Crystal record: La4RuAu3 (Pmm2)

La4RuAu3 was built from La4RuCu3 (Pmm2) by replacing Cu by Au.

How was it computed?
Structure relaxed by r2SCAN in a DFT program. Relaxed separately: the hybrid HSE06, PBEsol and the machine-learned potential PET-OMAD-S.

Computing times, on virtual CPUs of a shared AMD EPYC server
Method | k-points | One run
r2SCAN | 10×9×4 | 94 s on 2 CPUs
PBEsol | 10×9×4 | 2.5 min on 1 CPU
r2SCAN+SOC | 10×9×4 | 1.8 min on 6 CPUs
HSE06 | 8×7×3 | 82 s on 6 CPUs
PET-OMAD-S | n/a | under 1 s on 1 CPU
One run is the wall time to compute the 8-atom cell from scratch, at fixed geometry with those k-points, plus any analysis of its bands, orbitals and charges, which differs between methods.

HSE06 tends to make a metal's bands too wide and its moments too large, so a GGA is often nearer to measurement. The density of states is a broadened average over interpolated bands, and can be 20% or more from the value at the Fermi level itself.

What does the calculation predict?
Property | r2SCAN | HSE06 | PBEsol | PET-OMAD-S
Formation energy (eV/atom) | −0.747 | −0.712 | −0.633 | −0.708
Volume per atom (Å³) | 26.71 | 26.83 | 25.56 | 25.62
Bulk modulus (GPa) | 69 | n/a | 75 | 68
Density of states within 0.4 eV of E_F (states/eV per atom) | 0.71 | 0.59 | 0.74 | n/a
Shear modulus (GPa) | 20 | n/a | 21 | 14
Debye temperature from elasticity (K) | 162 | n/a | 164 | 135

It has no band gap in r2SCAN. It has none in HSE06 either.

What is known of its stability?
At 0 K, PBEsol finds no imaginary vibration at the zone centre, though PET-OMAD-S finds it unstable, with imaginary vibration in a supercell of 64 atoms (down to 40i cm⁻¹).

Where are the atoms?
The crystal is orthorhombic (Pmm2). Its primitive cell in POSCAR format:
La4RuAu3
1.0
4.0689 0 0
0 4.7906 0
0 0 10.9616
Au Ru La
3 1 4
Direct
0 0.5 0.5781
0.5 0 0.2453
0.5 0.5 0.0753
0 0 0.7704
0 0 0.9893
0 0.5 0.2895
0.5 0 0.5381
0.5 0.5 0.7977